Crystal record: Ca4Ir2Ni2AlGa (C2)

Ca4Ir2Ni2AlGa was derived from Ca2IrRhGa (Imm2) by replacing 50% of the Ga by Al in an ordered pattern, then replacing Rh by Ni.

How was it computed?
Structure relaxed by PBEsol in our DFT code. Also run on that structure: the hybrid HSE06 (our DFT code). Relaxed separately: the machine-learned potential MACE-MPA-0.

Computing times, on virtual CPUs of a shared AMD EPYC server
Method | k-points | One run
PBEsol (our DFT code) | 7×7×7 | 2.6 min on 1 CPU
r2SCAN (VASP) | 7×7×7 | not given
HISS (our DFT code) | 7×7×7 | 96 s on 12 CPUs
HSE06 (our DFT code) | 7×7×7 | 98 s on 12 CPUs
MACE-MPA-0 | n/a | under 1 s on 1 CPU
One run is the wall time to compute the 10-atom cell from scratch, at fixed geometry with those k-points, plus any analysis of its bands, orbitals and charges, which differs between methods.

The properties listed below are for a state with no moment on Ni. HSE06 tends to make a metal's bands too wide and its moments too large, so a GGA is often nearer to measurement. The density of states is a broadened average over interpolated bands, and can be 20% or more from the value at the Fermi level itself.

Where are the atoms?
The crystal is monoclinic (C2). Its primitive cell in JSON:
{"lattice_angstrom": [[-2.0068, -4.4326, -2.7186], [-2.0068, -4.4326, 2.7186], [-6.0227, 4.4337, -2.7186]], "species": ["Ca", "Ca", "Ca", "Ca", "Al", "Ga", "Ni", "Ni", "Ir", "Ir"], "fractional": [[0.3015, 0.647, 0.3496], [0.3003, 0.1492, 0.8512], [0.7026, 0.8489, 0.1504], [0.702, 0.3486, 0.6488], [0.9976, 0.7524, 0.75], [0.0048, 0.2452, 0.25], [0.2651, 0.7341, 0.9993], [0.2652, 0.2356, 0.5007], [0.731, 0.2686, 0.9997], [0.7311, 0.7692, 0.5003]]}

What is known of its stability?
At 0 K, MACE-MPA-0 finds no imaginary vibration in a supercell of 80 atoms.

What does the calculation predict?
Property | Method and value
Formation energy (eV/atom) | PBEsol gives −0.449, MACE-MPA-0 gives −0.513
Volume per atom (Å³) | PBEsol gives 19.35, MACE-MPA-0 gives 20.30
Bulk modulus (GPa) | MACE-MPA-0 gives 70
Density of states at E_F (states/eV per atom) | PBEsol gives 0.54, HSE06 gives 0.41

It has no band gap in PBEsol. It has none in HISS or HSE06 either.